Crystal record: Sc4InGaN6 (Pm)

This crystal was built from Sc2InN3 (P21/m; itself made from ScN by substitution) by replacing 50% of the In by Al in an ordered pattern, then replacing Al by Ga.

PBEsol: plane-wave DFT, gave the structure
HSE06+D3(BJ)-ATM: hybrid DFT, at the PBEsol geometry
MACE-MPA-0: machine-learned potential, relaxed for itself

Computing times, on virtual CPUs of a shared Intel Xeon (Granite Rapids) server
Method | k-points | One run
PBEsol | 4×8×3 | 2 min on 1 CPU
r2SCAN | 4×8×3 | 60 s on 1 CPU
HSE06+D3(BJ)-ATM | 3×4×2 | 5.6 min on 1 CPU
MACE-MPA-0 | n/a | under 1 s on 1 CPU
One run is the wall time to compute the 12-atom cell from scratch, at fixed geometry with those k-points, plus any analysis of its bands, orbitals and charges, which differs between methods.

The crystal is monoclinic (Pm). Its primitive cell in fractional coordinates:
a, b, c = 5.451, 3.168, 7.731 Å; α, β, γ = 90°, 90.96°, 90°
N 0.5789 0.75 0.8325
N 0.4299 0.25 0.1633
N 0.2557 0.75 0.5061
N 0.0786 0.25 0.8306
N 0.9108 0.75 0.1577
N 0.752 0.25 0.5113
Sc 0.7492 0.25 0.9957
Sc 0.5909 0.75 0.3344
Sc 0.4111 0.25 0.6652
Sc 0.2495 0.75 0.996
Ga 0.9076 0.75 0.6732
In 0.0858 0.25 0.3341

Sc has 6 N at 2.17 to 2.28 Å; In has 6 N at 2.26 to 2.31 Å; Ga has 6 N at 2.18 to 2.31 Å.

Property | PBEsol | HSE06+D3(BJ)-ATM | MACE-MPA-0
Band gap (eV) | 1.00 | 2.18 | n/a
Formation energy (eV/atom) | −1.326 | n/a | −1.245
Volume per atom (Å³) | 11.12 | n/a | 11.41
Bulk modulus (GPa) | 205 | n/a | 185
Harmonic-mean electron mass (m_e) | 0.436 | n/a | n/a
Shear modulus (GPa) | 117 | n/a | 108

In PBEsol the gap is nearly direct; the valence edge is mainly N p; the conduction edge is mainly Sc d.

At 0 K, MACE-MPA-0 finds no imaginary vibration in a supercell of 48 atoms.